Crystal record: CoCd8In3 (P63mc)

The starting structure is that of Dy8CoIn3 (P63mc), with Dy replaced by Cd.

VASP relaxed the atoms and the lattice in PBE, with PBE PAW potentials (Co, Cd, In_d), a 520 eV cutoff, Gaussian smearing of 0.1 eV and 3×3×4 k-points along the computed cell's own vectors. The spins are collinear and spin–orbit coupling is left out, so no moment has an orbital part. An atom's moment is the part within a sphere round it, so the atoms' moments needn't add up to the cell's. In a test, a search of spin orders like the one below ended with antiparallel spins for three in four known antiferromagnets, and with parallel ones for seven in eight ferromagnets.

Computing times, on virtual CPUs of a shared Intel Xeon server
Method | k-points | Work | Runs | Total CPU time
PBE (VASP) | 3×3×4 | 1 cell of 24 atoms, relaxed | 4 | 4 h
A total includes any relaxation, mostly from another method's geometry, and further runs for band edges, spin states, other properties or references, whose cells and meshes can differ.

A machine-learned potential finds that the relaxed structure, once disturbed, distorts and gains about 27 meV per atom or more. The atoms moved far, or the cell changed much in shape, as it relaxed. So its bonds may not be those of the starting structure. The PBE formation energy is against the pure elements, each relaxed by the same method, and has no fitted corrections. In a test on known compounds, such values lay typically 0.05 eV per atom from measured enthalpies, and over 0.18 in one case of ten.

The crystal is hexagonal, P63mc (No. 186), with a = 9.390 Å, c = 7.352 Å. These and the sites are of the conventional cell, and the computed one has 24 atoms.

Element | Site | Position | Spin moment in PBE (μB)
Co | 2b | 1/3, 2/3, 0.0327 | 0.11
Cd | 6c | 0.5034, 0.0068, 0.4994 | 0.00
Cd | 6c | 0.4255, 0.2128, 0.2474 | 0.00
Cd | 2b | 1/3, 2/3, 0.4038 | 0.00
Cd | 2a | 0, 0, 0.4029 | 0.00
In | 6c | 0.1685, 0.3370, 0.1975 | 0.00

Net spin moment of the 24-atom cell: PBE gives 0.19 μB
Formation energy: PBE gives 0.098 eV/atom
Volume: PBE gives 23.39 Å³ per atom

In PBE the state given has parallel spins, and no gap or one of under 0.1 eV. Its spins started with sizes of 2.5 μB on Co. The crystal was first relaxed from a start with parallel spins, and one other pattern of signs was then tried at that geometry. The first state is the one given. The other had antiparallel spins that cancel, and lay within 1 meV per atom of Co of it, above or below. So small a difference leaves the true order open. The relaxation kept the symmetry of the atoms and their starting spins. Any distortions of under 0.02 Å were then averaged out.

As the formation energy is positive, the crystal is unstable against its elements in this method.